Relaxed structures: HfBiCl

Biaxial strain was applied to a sheet of HfBiCl in its plane. Positive strain is tensile. Only the atoms relaxed in the strained cells.

A sheet of HfBiCl, relaxed in PBE (VASP):
3
Lattice="3.353 0 0 -1.6765 2.9038 0 0 0 17.2964" pbc="T T F"
Bi 0 1.936 6.512
Hf 1.676 0.968 8.994
Cl 0 0 10.754

A sheet of HfBiCl, +1% biaxial strain in its plane, relaxed in PBE (VASP):
3
Lattice="3.3867 0 0 -1.6933 2.9329 0 0 0 17.2964" pbc="T T F"
Bi 0 1.955 6.532
Hf 1.693 0.978 8.992
Cl 0 0 10.736

A sheet of HfBiCl, +2% biaxial strain in its plane, relaxed in PBE (VASP):
3
Lattice="3.4202 0 0 -1.7101 2.962 0 0 0 17.2964" pbc="T T F"
Bi 0 1.975 6.552
Hf 1.71 0.987 8.99
Cl 0 0 10.719

A sheet of HfBiCl, +3% biaxial strain in its plane, relaxed in PBE (VASP):
3
Lattice="3.4537 0 0 -1.7269 2.991 0 0 0 17.2964" pbc="T T F"
Bi 0 1.994 6.572
Hf 1.727 0.997 8.988
Cl 0 0 10.7
